Relaxed structures: YNi2P2

In YNi2P2, every Y atom was replaced by Ca or La. Each began in the structure of YNi2P2, and the atoms and the lattice relaxed within its symmetry.

YNi2P2 (I4/mmm), relaxed in AM05 (VASP):
{"group": "I4/mmm", "cell": {"a": 3.821, "c": 9.293}, "sites": [["Ni", "4d", 0, 0.5, 0.25], ["P", "4e", 0, 0, 0.3767], ["Y", "2a", 0, 0, 0]]}

CaNi2P2 (I4/mmm), relaxed in AM05 (VASP):
{"group": "I4/mmm", "cell": {"a": 3.859, "c": 9.243}, "sites": [["Ca", "2a", 0, 0, 0], ["Ni", "4d", 0, 0.5, 0.25], ["P", "4e", 0, 0, 0.3762]]}

CaNi2P2 (I4/mmm), held on the lattice of YNi2P2, relaxed in PBEsol (our DFT code):
{"group": "I4/mmm", "cell": {"a": 3.829, "c": 9.306}, "sites": [["Ca", "2a", 0, 0, 0], ["Ni", "4d", 0, 0.5, 0.25], ["P", "4e", 0, 0, 0.3767]]}

CaNi2P2 (I4/mmm), held on the lattice of YNi2P2, relaxed in AM05 (VASP):
{"group": "I4/mmm", "cell": {"a": 3.821, "c": 9.294}, "sites": [["Ca", "2a", 0, 0, 0], ["Ni", "4d", 0, 0.5, 0.25], ["P", "4e", 0, 0, 0.3771]]}

CaNi2P2 (I4/mmm), held on the lattice of YNi2P2, relaxed in r2SCAN (our DFT code):
{"group": "I4/mmm", "cell": {"a": 3.862, "c": 9.338}, "sites": [["Ca", "2a", 0, 0, 0], ["Ni", "4d", 0, 0.5, 0.25], ["P", "4e", 0, 0, 0.376]]}
